Relaxed structures: In2GaSb3

Films of In2GaSb3 with (010) faces were cut to different thicknesses. Each has the bulk's composition, and bare surfaces. Indices refer to the conventional cell of the ordered crystal (Imm2). On the cubic axes of the simpler crystal in which Ga and In aren't told apart, (010) is of the type {110}. The in-plane lattice was held at the bulk's, and all atoms relaxed.

The (010) surface of In2GaSb3 (Imm2), 6.8 Å film, relaxed in r2SCAN (VASP):
6
Lattice="4.5351 0 0 0 6.4196 0 0 0 17.4572" pbc="T T F"
Sb 2.268 4.676 6.272
In 0 6.203 6.92
Sb 0 1.98 8.729
Ga 2.268 3.544 8.729
In 0 6.203 10.537
Sb 2.268 4.676 11.185

The (010) surface of In2GaSb3 (Imm2), 6.8 Å film, relaxed in PBEsol (GPAW):
6
Lattice="4.5023 0 0 0 6.3687 0 0 0 17.4572" pbc="T T F"
Sb 2.251 4.633 6.275
In 0 6.147 6.955
Sb 0 1.968 8.729
Ga 2.251 3.541 8.729
In 0 6.147 10.502
Sb 2.251 4.633 11.182

The (010) surface of In2GaSb3 (Imm2), 6.8 Å film, relaxed in PBE+D3 (CP2K):
6
Lattice="4.5711 0 0 0 6.4683 0 0 0 17.4572" pbc="T T F"
Sb 2.286 4.696 6.227
In 0 6.256 6.886
Sb 0 1.988 8.729
Ga 2.286 3.599 8.729
In 0 6.256 10.571
Sb 2.286 4.696 11.23

The (010) surface of In2GaSb3 (Imm2), 13.5 Å film, relaxed in r2SCAN (VASP):
12
Lattice="4.5351 0 0 0 6.4196 0 0 0 24.2274" pbc="T T F"
Sb 2.268 4.624 6.244
In 0 6.072 7.037
Ga 2.268 3.355 8.595
Sb 0 1.871 8.756
Sb 2.268 4.837 10.833
In 0 0.106 11.007
In 2.268 3.315 13.22
Sb 0 1.627 13.394
Sb 2.268 5.08 15.471
Ga 0 0.145 15.632
In 2.268 2.862 17.191
Sb 0 1.414 17.983

The (010) surface of In2GaSb3 (Imm2), 13.5 Å film, relaxed in PBEsol (GPAW):
12
Lattice="4.5023 0 0 0 6.3687 0 0 0 24.2274" pbc="T T F"
Sb 2.251 4.594 6.272
In 0 6.014 7.099
Ga 2.251 3.329 8.61
Sb 0 1.856 8.792
Sb 2.251 4.801 10.839
In 0 0.104 11.023
In 2.251 3.288 13.204
Sb 0 1.617 13.388
Sb 2.251 5.04 15.435
Ga 0 0.145 15.617
In 2.251 2.829 17.128
Sb 0 1.41 17.955

The (010) surface of In2GaSb3 (Imm2), 13.5 Å film, relaxed in PBE+D3 (CP2K):
12
Lattice="4.5711 0 0 0 6.4683 0 0 0 24.2274" pbc="T T F"
Sb 2.286 4.668 6.144
In 0 6.133 6.975
Ga 2.286 3.366 8.515
Sb 0 1.872 8.749
Sb 2.286 4.877 10.792
In 0 0.105 11.032
In 2.286 3.34 13.196
Sb 0 1.643 13.436
Sb 2.286 5.106 15.479
Ga 0 0.132 15.712
In 2.286 2.898 17.252
Sb 0 1.434 18.083

The (010) surface of In2GaSb3 (Imm2), 20.3 Å film, relaxed in r2SCAN (VASP):
18
Lattice="4.5351 0 0 0 6.4196 0 0 0 30.9976" pbc="T T F"
Sb 2.268 4.589 6.233
In 0 6.041 7.011
Ga 2.268 3.324 8.589
Sb 0 1.841 8.725
Sb 2.268 4.796 10.835
In 0 0.067 10.962
In 2.268 3.285 13.24
Sb 0 1.605 13.336
Ga 0 0.062 15.499
Sb 2.268 5.014 15.499
Sb 0 1.605 17.662
In 2.268 3.285 17.758
In 0 0.067 20.036
Sb 2.268 4.796 20.162
Sb 0 1.841 22.273
Ga 2.268 3.324 22.408
In 0 6.041 23.986
Sb 2.268 4.589 24.765

The (010) surface of In2GaSb3 (Imm2), 20.3 Å film, relaxed in PBEsol (GPAW):
18
Lattice="4.5023 0 0 0 6.3687 0 0 0 30.9976" pbc="T T F"
Sb 2.251 4.558 6.287
In 0 5.985 7.096
Ga 2.251 3.306 8.634
Sb 0 1.83 8.78
Sb 2.251 4.762 10.872
In 0 0.066 10.994
Sb 0 1.593 13.347
In 2.251 3.256 13.252
Ga 0 0.053 15.499
Sb 2.251 4.962 15.499
Sb 0 1.593 17.651
In 2.251 3.256 17.745
In 0 0.066 20.004
Sb 2.251 4.762 20.125
Sb 0 1.83 22.218
Ga 2.251 3.306 22.364
In 0 5.985 23.902
Sb 2.251 4.558 24.71
